Relaxed structures: SnMoS2Se2

In SnMoS2Se2, every Mo atom was replaced by W or Re. Each began in the structure of SnMoS2Se2, and the atoms and the lattice relaxed within its symmetry.

SnMoS2Se2 (P3m1), unstable to distortion according to a learned potential, relaxed in rev-vdW-DF2 (VASP):
{"group": "P3m1", "cell": {"a": 3.551, "c": 11.998}, "sites": [["Mo", "1b", "1/3", "2/3", 0.635], ["S", "1b", "1/3", "2/3", 0.2546], ["S", "1c", "2/3", "1/3", 0.7484], ["Se", "1a", 0, 0, 0.5008], ["Se", "1a", 0, 0, 0.985], ["Sn", "1c", "2/3", "1/3", 0.1262]]}

SnReS2Se2 (P3m1), spin-polarized, unstable to distortion according to a learned potential, relaxed in rev-vdW-DF2 (VASP):
{"group": "P3m1", "cell": {"a": 3.613, "c": 11.699}, "sites": [["Re", "1b", "1/3", "2/3", 0.638], ["S", "1b", "1/3", "2/3", 0.2555], ["S", "1c", "2/3", "1/3", 0.7409], ["Se", "1a", 0, 0, 0.5076], ["Se", "1a", 0, 0, 0.9824], ["Sn", "1c", "2/3", "1/3", 0.1257]]}
